Crystal record: Si3N2P2 (P21/m)

Si3N2P2 was modelled from Ge3N2P2 (P21/m; itself made from Si3N4 by substitution) by replacing Ge by Si.

The geometry is from PBEsol (our DFT code, 420 eV cutoff) under symmetry constraints. Values from the machine-learned potential PET-OMat-S follow a separate relaxation.

Computing times, on virtual CPUs of a shared Intel Xeon (Granite Rapids) server
Method | k-points | One run
PBEsol (our DFT code) | 3×8×4 | 61 s on 1 CPU
r2SCAN (VASP) | 3×8×4 | not given
PET-OMat-S | n/a | under 1 s on 1 CPU
One run is the wall time to compute the 14-atom cell from scratch, at fixed geometry with those k-points, plus any analysis of its bands, orbitals and charges, which differs between methods.

The formation energy's elemental references include orthorhombic P. A review of the runs doubts the band gap from r2SCAN (VASP), as the k-points may have missed a band edge, or a crossing of bands.

The crystal is monoclinic, P21/m (No. 11), with a = 7.474 Å, b = 3.473 Å, c = 8.322 Å, β = 112.3°. Its sites are N 2e (0.364, 1/4, 0.709), 2e (0.622, 1/4, 0.585); P 2e (0.212, 1/4, 0.057), 2e (0.003, 1/4, 0.357); Si 2e (0.170, 1/4, 0.776), 2e (0.336, 1/4, 0.488), 2e (0.385, 3/4, 0.199).

At 0 K, PBEsol finds no imaginary vibration at the zone centre.

Property | PBEsol | PET-OMat-S
Formation energy (eV/atom) | −0.419 | −0.384
Volume per atom (Å³) | 14.27 | 14.89
Bulk modulus (GPa) | n/a | 99
Highest TO phonon at Γ (cm⁻¹) | 992 | 972

It has no band gap in PBEsol.